Relaxed structures: IrCoGe2

In IrCoGe2, every Ge atom was replaced by Al or Si. Each began in the structure of IrCoGe2, and the atoms and the lattice relaxed within its symmetry.

IrCoAl2 (P21), relaxed in PBEsol (VASP):
{"group": "P2_1", "cell": {"a": 4.681, "b": 4.716, "c": 4.695, "beta": 90.37}, "sites": [["Al", "2a", 0.1689, 0.1547, 0.5956], ["Al", "2a", 0.3486, 0.8457, 0.0993], ["Co", "2a", 0.3575, 0.6419, 0.6039], ["Ir", "2a", 0.1488, 0.3577, 0.1155]]}

IrCoSi2 (P21), held on the lattice of IrCoGe2, relaxed in PBEsol (VASP):
{"group": "P2_1", "cell": {"a": 4.734, "b": 4.736, "c": 4.788, "beta": 90.39}, "sites": [["Co", "2a", 0.366, 0.1184, 0.3891], ["Ir", "2a", 0.1346, 0.3802, 0.8725], ["Si", "2a", 0.0879, 0.8374, 0.6534], ["Si", "2a", 0.41, 0.664, 0.1879]]}
